Relaxed structures: K4Na4AsPCl2

One point defect at a time was put into K4Na4AsPCl2: Na vacancy (next to 3 Cl and 1 P); Cl vacancy (site 2 of 2); P interstitial. The perfect cell has 24 atoms. Its lattice was held, and the atoms relaxed.

A neutral Na vacancy (next to 3 Cl and 1 P) in K4Na4AsPCl2 (Pm), 24-atom cell, spin-polarized, relaxed in PBEsol (VASP):
23
Lattice="4.8867 8.0587 0.0088 4.8867 -8.0587 -0.0088 -4.8867 -0.011 -8.779" pbc="T T T"
Na -2.443 3.1 -8.17
P 2.443 -0.046 -7.896
P -2.443 0.356 -7.924
K -0.159 -1.92 -7.203
K 0.159 6.139 -7.194
K 0.317 1.757 -6.169
K 4.569 1.757 -6.169
Na 2.443 -0.889 -5.098
Na -2.443 -0.268 -5.117
Cl 2.443 -3.921 -4.97
Cl 2.443 4.085 -4.99
Na -0.061 -3.104 -3.723
Na 4.948 -3.104 -3.723
As 0.009 -0.24 -3.511
As 4.878 -0.24 -3.511
K 2.443 1.896 -2.663
K 2.443 -6.037 -2.501
K 7.33 -1.803 -1.701
K 2.443 -1.722 -1.611
Cl 5.12 -4.178 -1.089
Cl 4.653 3.881 -1.08
Na 4.858 -7.396 -0.621
Na 4.915 0.663 -0.612

A neutral Cl vacancy (site 2 of 2) in K4Na4AsPCl2 (Pm), 24-atom cell, relaxed in PBEsol (VASP):
23
Lattice="4.8867 8.0587 0.0088 4.8867 -8.0587 -0.0088 -4.8867 -0.011 -8.779" pbc="T T T"
Na -2.356 3.058 -8.056
Na 2.356 3.058 -8.056
P -2.45 0.32 -7.896
P 2.45 0.32 -7.896
K 0 6.266 -7.229
K 0 -1.756 -7.122
K 4.887 1.672 -6.056
K 0 1.681 -6.015
Cl 2.454 -3.975 -5.268
Cl 2.432 4.083 -5.259
Na 2.456 -0.675 -5.091
Na 2.431 7.384 -5.083
Na 4.887 -3.134 -3.872
Na 0 -3.118 -3.756
As 4.887 -0.36 -3.48
As 0 -0.311 -3.508
K 2.41 -6.248 -2.789
K 2.477 1.81 -2.78
K 2.403 -1.659 -1.621
K 7.37 -1.659 -1.621
Cl 4.887 3.934 -0.822
Na 4.887 -7.352 -0.645
Na 4.887 0.657 -0.62

A neutral P interstitial in K4Na4AsPCl2 (Pm), 24-atom cell, spin-polarized, relaxed in PBEsol (VASP):
25
Lattice="4.8867 8.0587 0.0088 4.8867 -8.0587 -0.0088 -4.8867 -0.011 -8.779" pbc="T T T"
Na -2.784 2.915 -8.284
P 2.34 0.437 -7.967
Na 2.573 3.192 -8.042
P -2.563 0.203 -7.867
K 0.057 -1.793 -7.019
K 4.482 -1.761 -7.009
K -0.27 1.814 -6.312
K 4.944 1.649 -6.073
Cl 2.375 -3.947 -5.787
Cl 3.196 4.239 -5.35
Na 2.235 7.14 -5.19
Na 2.237 -0.068 -5.011
Na 0.525 -3.11 -3.965
As 4.758 -0.603 -3.574
As -0.306 -0.452 -3.565
Na 4.648 -3.529 -3.534
P 0.37 1.712 -3.335
K 3.261 2.248 -2.848
K 7.114 1.611 -2.534
K 7.192 -1.836 -1.589
K 2.304 -1.59 -1.592
Cl 5.137 4.054 -1.245
Na 4.835 -7.307 -0.651
Na 4.756 0.359 -0.595
Cl 4.843 -3.793 -0.487
